Monoclinic Ge4SSeTe2 from first principles

The starting structure is that of GeSe (Pnma), with 1/2 of the Se replaced by Te and 1/4 of the Se replaced by S in one ordered arrangement.

rev-vdW-DF2: plane-wave DFT (VASP), gave the structure
G0W0@PBEsol: many-body GW (VASP), at the rev-vdW-DF2 geometry
rSCAN: meta-GGA DFT (GPAW), at the rev-vdW-DF2 geometry

Computing times, on virtual CPUs of a shared server
Method | k-points | One run
rev-vdW-DF2 (VASP) | 6×6×2 | not given
rSCAN (GPAW) | 6×6×2 | 3.4 min on 2 CPUs
HSE06@PBE (GPAW) | 3×4×1 | 25 s on 2 CPUs
G0W0@PBEsol (VASP) | 3×3×1 | not given
One run is the wall time to compute the 8-atom cell from scratch, at fixed geometry with those k-points, plus any analysis of its bands, orbitals and charges, which differs between methods.

The G0W0@PBEsol k-mesh misses a band edge, which was reached by a step of 0.20 eV along the rev-vdW-DF2 bands. Spin-orbit coupling is left out of the properties listed below, though the crystal holds Te. The formation energy's elemental references include the S8 molecule.

Band gap (eV): rev-vdW-DF2 gives 0.30, G0W0@PBEsol gives 0.54, rSCAN gives 0.41
Formation energy (eV/atom): rev-vdW-DF2 gives −0.162
Volume per atom (Å³): rev-vdW-DF2 gives 25.40
Harmonic-mean electron mass (m_e): rev-vdW-DF2 gives 0.293

In rev-vdW-DF2 the gap is indirect; the valence edge is mainly Te p and Ge s; the conduction edge is mainly Ge p. Local-orbital LDA in the program CP2K disagrees on the volume per atom, giving 23.59 Å³.

{"space_group": "Pm (No. 6)", "abc_angstrom": [4.54, 3.996, 11.199], "angles": [90, 90.54, 90], "sites": [["S", "1a", 0.0276, 0, 0.3465], ["Ge", "1b", 0.0906, 0.5, 0.8819], ["Ge", "1a", 0.9, 0, 0.1364], ["Ge", "1a", 0.5826, 0, 0.6136], ["Ge", "1b", 0.3675, 0.5, 0.3742], ["Se", "1b", 0.5231, 0.5, 0.1527], ["Te", "1a", 0.5078, 0, 0.8594], ["Te", "1b", 0.0008, 0.5, 0.6353]]}